Relaxed structures: Mg2CdZn3O6

In Mg2CdZn3O6, one Cd atom in 4 was replaced by Ga or In. All runs used one cell of 48 atoms, in which the atoms and the lattice relaxed.

Mg2CdZn3O6 (P3m1), relaxed in PBE (VASP):
{"group": "P3m1", "cell": {"a": 3.094, "c": 15.264}, "sites": [["Cd", "1a", 0, 0, 0.6656], ["Mg", "1b", "1/3", "2/3", 0.0056], ["Mg", "1b", "1/3", "2/3", 0.4889], ["O", "1a", 0, 0, 0.4112], ["O", "1a", 0, 0, 0.9282], ["O", "1b", "1/3", "2/3", 0.2472], ["O", "1b", "1/3", "2/3", 0.766], ["O", "1c", "2/3", "1/3", 0.0831], ["O", "1c", "2/3", "1/3", 0.5648], ["Zn", "1a", 0, 0, 0.1657], ["Zn", "1c", "2/3", "1/3", 0.3286], ["Zn", "1c", "2/3", "1/3", 0.8452]]}

Ga substituting for Cd in Mg2CdZn3O6 (P3m1), 1 in 4, relaxed in PBE (VASP):
{"group": "P3m1", "cell": {"a": 6.204, "c": 15.153}, "sites": [["Cd", "3d", 0.0004, 0.5002, 0.6665], ["Ga", "1a", 0, 0, 0.6646], ["Mg", "1c", "2/3", "1/3", 0.0041], ["Mg", "1c", "2/3", "1/3", 0.4899], ["Mg", "3d", 0.1663, 0.3326, 0.0053], ["Mg", "3d", 0.167, 0.334, 0.4909], ["O", "1a", 0, 0, 0.4124], ["O", "1a", 0, 0, 0.9264], ["O", "1b", "1/3", "2/3", 0.0828], ["O", "1b", "1/3", "2/3", 0.5638], ["O", "1c", "2/3", "1/3", 0.2479], ["O", "1c", "2/3", "1/3", 0.7695], ["O", "3d", 0.0048, 0.5024, 0.9255], ["O", "3d", 0.1505, 0.301, 0.7537], ["O", "3d", 0.1671, 0.3342, 0.2483], ["O", "3d", 0.309, 0.1545, 0.5731], ["O", "3d", 0.3339, 0.1669, 0.082], ["O", "3d", 0.5019, 0.0039, 0.415], ["Zn", "1a", 0, 0, 0.1662], ["Zn", "1b", "1/3", "2/3", 0.3297], ["Zn", "1b", "1/3", "2/3", 0.847], ["Zn", "3d", 0.3314, 0.1657, 0.8427], ["Zn", "3d", 0.333, 0.1665, 0.3296], ["Zn", "3d", 0.5001, 0.0001, 0.166]]}

In substituting for Cd in Mg2CdZn3O6 (P3m1), 1 in 4, relaxed in PBE (VASP):
{"group": "P3m1", "cell": {"a": 6.21, "c": 15.266}, "sites": [["Cd", "3d", 0.5001, 0.0002, 0.666], ["In", "1a", 0, 0, 0.6653], ["Mg", "1c", "2/3", "1/3", 0.0061], ["Mg", "1c", "2/3", "1/3", 0.4883], ["Mg", "3d", 0.1665, 0.3331, 0.0061], ["Mg", "3d", 0.1678, 0.3356, 0.4878], ["O", "1a", 0, 0, 0.4112], ["O", "1a", 0, 0, 0.9278], ["O", "1b", "1/3", "2/3", 0.0832], ["O", "1b", "1/3", "2/3", 0.564], ["O", "1c", "2/3", "1/3", 0.2473], ["O", "1c", "2/3", "1/3", 0.7682], ["O", "3d", 0.0025, 0.5012, 0.9276], ["O", "3d", 0.161, 0.322, 0.7621], ["O", "3d", 0.1669, 0.3337, 0.2474], ["O", "3d", 0.3228, 0.1614, 0.5672], ["O", "3d", 0.3336, 0.1668, 0.0828], ["O", "3d", 0.5009, 0.0018, 0.4123], ["Zn", "1a", 0, 0, 0.1659], ["Zn", "1b", "1/3", "2/3", 0.3278], ["Zn", "1b", "1/3", "2/3", 0.8464], ["Zn", "3d", 0.3331, 0.1666, 0.3282], ["Zn", "3d", 0.335, 0.1675, 0.8461], ["Zn", "3d", 0.5, 0, 0.1658]]}
